Computed properties of Ag2CdI4 (P-42m)

This crystal was built from Ag2HgI4 (P-42m) by replacing Hg by Cd.

Method
The geometry is from r2SCAN (our DFT code, 500 eV cutoff) under symmetry constraints. Single-point runs followed with the hybrid HSE06 (our DFT code). Values from PBEsol (VASP) and the machine-learned potential PET-MAD-S 1.6 follow a separate relaxation.

Computing times, on virtual CPUs of a shared AMD EPYC server
Method | k-points | One run
r2SCAN (our DFT code) | 4×4×4 | 47 s on 1 CPU
PBEsol (VASP) | 4×4×4 | not given
TM (VASP) | 4×4×4 | not given
r2SCAN+D3(BJ)-ATM (our DFT code) | 4×4×4 | 28 s on 1 CPU
HSE06 (our DFT code) | 3×3×3 | 32 s on 2 CPUs
DD-PBE0 (VASP) | 3×3×3 | not given
PET-MAD-S 1.6 | n/a | under 1 s on 1 CPU
One run is the wall time to compute the 7-atom cell from scratch, at fixed geometry with those k-points, plus any analysis of its bands, orbitals and charges, which differs between methods. One run of DD-PBE0 (VASP) leaves out the run for its permittivity.

Spin-orbit coupling is left out of the properties listed below, though the crystal holds I. The formation energy's elemental references include the I2 molecule.

Properties
Property | r2SCAN | HSE06 | PBEsol | PET-MAD-S 1.6
Band gap (eV) | 2.21 | 2.82 | 1.61 | n/a
Formation energy (eV/atom) | −0.625 | n/a | −0.530 | −0.618
Volume per atom (Å³) | 38.44 | n/a | 36.12 | 38.15
Mean static permittivity | 6.8 | n/a | 7.1 | n/a
Bulk modulus (GPa) | n/a | n/a | 16 | 16
Harmonic-mean electron mass (m_e) | 0.266 | n/a | 0.217 | n/a
Harmonic-mean hole mass (m_e) | 0.65 | n/a | 0.54 | n/a
Long-wavelength refractive index | 2.08 | n/a | 2.25 | n/a
Shear modulus (GPa) | n/a | n/a | 6 | 5

In r2SCAN the gap is direct; the valence edge is mainly I p and Ag d; the conduction edge is mainly Cd s and Ag s. The tight-binding model GFN1-xTB disagrees on the harmonic-mean hole mass, giving 0.97 m_e.

Stability
At 0 K, r2SCAN finds no imaginary vibration at the zone centre.

Structure
The crystal is tetragonal, P-42m (No. 111), with a = 6.520 Å, c = 6.330 Å. Its sites are Ag 2e (0, 1/2, 0); I 4n (0.240, 0.240, 0.736); Cd 1b (1/2, 1/2, 1/2). Cd has 4 I at 2.82 Å; Ag has 4 I at 2.85 Å.